Relaxed structures: SrCaPd4Sn2

In SrCaPd4Sn2, one Ca atom in 4 was replaced by Na or Ba. All runs used one cell of 32 atoms, in which the atoms and the lattice relaxed.

Na substituting for Ca in SrCaPd4Sn2 (P-6m2), 1 in 4, relaxed in r2SCAN (VASP):
{"group": "P-6m2", "cell": {"a": 9.17, "c": 9.754}, "sites": [["Ca", "3k", 0.5035, 0.007, 0.5], ["Na", "1b", 0, 0, 0.5], ["Pd", "2g", 0, 0, 0.2114], ["Pd", "2h", "1/3", "2/3", 0.3332], ["Pd", "6n", 0.0023, 0.5012, 0.2021], ["Pd", "6n", 0.3356, 0.1678, 0.3234], ["Sn", "2i", "2/3", "1/3", 0.2568], ["Sn", "6n", 0.1669, 0.3339, 0.2692], ["Sr", "1c", "1/3", "2/3", 0], ["Sr", "3j", 0.3271, 0.1635, 0]]}

Na substituting for Ca in SrCaPd4Sn2 (P-6m2), 1 in 4, relaxed in PBEsol (VASP):
{"group": "P-6m2", "cell": {"a": 9.097, "c": 9.559}, "sites": [["Ca", "3k", 0.5036, 0.0072, 0.5], ["Na", "1b", 0, 0, 0.5], ["Pd", "2g", 0, 0, 0.2078], ["Pd", "2h", "1/3", "2/3", 0.3359], ["Pd", "6n", 0.0022, 0.5011, 0.199], ["Pd", "6n", 0.3355, 0.1677, 0.3265], ["Sn", "2i", "2/3", "1/3", 0.2572], ["Sn", "6n", 0.1669, 0.3337, 0.2707], ["Sr", "1c", "1/3", "2/3", 0], ["Sr", "3j", 0.3266, 0.1633, 0]]}

Ba substituting for Ca in SrCaPd4Sn2 (P-6m2), 1 in 4, relaxed in r2SCAN (VASP):
{"group": "P-6m2", "cell": {"a": 9.199, "c": 10.203}, "sites": [["Ba", "1b", 0, 0, 0.5], ["Ca", "3k", 0.0037, 0.5018, 0.5], ["Pd", "2g", 0, 0, 0.1883], ["Pd", "2h", "1/3", "2/3", 0.3165], ["Pd", "6n", 0.3323, 0.1661, 0.304], ["Pd", "6n", 0.5001, 0.0002, 0.2094], ["Sn", "2i", "2/3", "1/3", 0.2683], ["Sn", "6n", 0.1674, 0.3349, 0.2493], ["Sr", "1c", "1/3", "2/3", 0], ["Sr", "3j", 0.3405, 0.1702, 0]]}

Ba substituting for Ca in SrCaPd4Sn2 (P-6m2), 1 in 4, relaxed in PBEsol (VASP):
{"group": "P-6m2", "cell": {"a": 9.132, "c": 9.894}, "sites": [["Ba", "1b", 0, 0, 0.5], ["Ca", "3k", 0.0051, 0.5025, 0.5], ["Pd", "2g", 0, 0, 0.1846], ["Pd", "2h", "1/3", "2/3", 0.3216], ["Pd", "6n", 0.3325, 0.1663, 0.3107], ["Pd", "6n", 0.5003, 0.0006, 0.205], ["Sn", "2i", "2/3", "1/3", 0.2726], ["Sn", "6n", 0.1672, 0.3345, 0.2496], ["Sr", "1c", "1/3", "2/3", 0], ["Sr", "3j", 0.3417, 0.1708, 0]]}
